Relaxed structures: Pb5Se3Te2

Films of Pb5Se3Te2 were cut with (100) or (110) faces. Each has the bulk's composition, and bare surfaces. Indices refer to the conventional cell of the ordered crystal (C2/m). On the cubic axes of the simpler crystal in which Se and Te aren't told apart, (100) is of the type {211} and (110) is of the type {321}. The in-plane lattice was held at the bulk's, and all atoms relaxed.

The (110) surface of Pb5Se3Te2 (C2/m), 8.3 Å film, relaxed in PBEsol (VASP):
20
Lattice="7.6428 0.0008 0 -2.562 9.5137 0 0 0 20.4703" pbc="T T F"
Te 1.098 3.41 6.364
Pb 3.813 8.325 6.858
Se 5.071 1.19 7.42
Pb 0.257 6.055 7.528
Pb 3.595 3.785 8.007
Se -1.384 8.811 8.149
Pb -0.075 1.941 8.762
Se 2.682 6.681 8.934
Pb 1.155 9.41 9.738
Te 6.316 4.819 9.814
Te 2.586 2.654 10.656
Pb 5.185 7.578 10.732
Se 6.22 0.793 11.536
Pb 1.334 5.532 11.708
Se 0.082 8.176 12.322
Pb 5.307 3.689 12.463
Pb 1.002 1.418 12.943
Se 3.831 6.284 13.051
Pb 2.527 8.662 13.612
Te 0.161 4.063 14.106
